Relaxed structures: InGaNAs

The amount of Si in strained InGaNAs was varied, by putting it in place of one As atom in cells of 32 and 16 atoms. In each cell the atoms and the lattice normal to the strained plane relaxed.

InGaNAs (Pmm2), under -2% of biaxial strain in the (100) plane (on the ordered crystal's own axes), relaxed in PBEsol (VASP):
{"group": "Pmm2", "cell": {"a": 3.625, "b": 3.776, "c": 5.344}, "sites": [["As", "1a", 0, 0, 0.9705], ["Ga", "1b", 0, 0.5, 0.7003], ["In", "1c", 0.5, 0, 0.3092], ["N", "1d", 0.5, 0.5, 0.52]]}

Si substituting for As in InGaNAs (Pmm2), under -2% of biaxial strain in the (100) plane (on the ordered crystal's own axes), 12.5% Si, relaxed in PBEsol (VASP):
{"group": "Fmm2", "cell": {"a": 14.206, "b": 15.104, "c": 10.689}, "sites": [["As", "4a", 0, 0, 0.4877], ["As", "8b", 0.25, 0.25, 0.4842], ["As", "8c", 0, 0.2454, 0.9841], ["As", "8d", 0.2317, 0, 0.9831], ["Ga", "8c", 0, 0.1226, 0.8449], ["Ga", "8c", 0, 0.1273, 0.3579], ["Ga", "16e", 0.2478, 0.1257, 0.8496], ["In", "8d", 0.1125, 0, 0.1669], ["In", "8d", 0.1331, 0, 0.6495], ["In", "16e", 0.1248, 0.2482, 0.1555], ["N", "16e", 0.125, 0.1254, 0.2648], ["N", "16e", 0.1261, 0.1256, 0.7541], ["Si", "4a", 0, 0, 0.9751]]}

Si substituting for As in InGaNAs (Pmm2), under -2% of biaxial strain in the (100) plane (on the ordered crystal's own axes), 25% Si, relaxed in PBEsol (VASP):
16
Lattice="0 0 -7.0415 -3.7761 -5.3445 3.5208 -3.7761 5.3445 -3.5208" pbc="T T T"
In -3.776 3.682 -8.897
As -3.776 0.193 -7.042
Ga -5.683 1.588 -7.042
Ga -1.869 1.588 -7.042
In -3.776 -1.693 -5.304
N -5.651 2.574 -5.266
N -1.901 2.574 -5.266
In -3.776 3.682 -5.186
Si -3.776 -5.09 -3.521
As -3.776 0.145 -3.521
Ga -5.658 1.591 -3.521
Ga -1.894 1.591 -3.521
N -5.651 2.574 -1.776
N -1.901 2.574 -1.776
In -3.776 -1.693 -1.738
As -3.776 -5.192 0
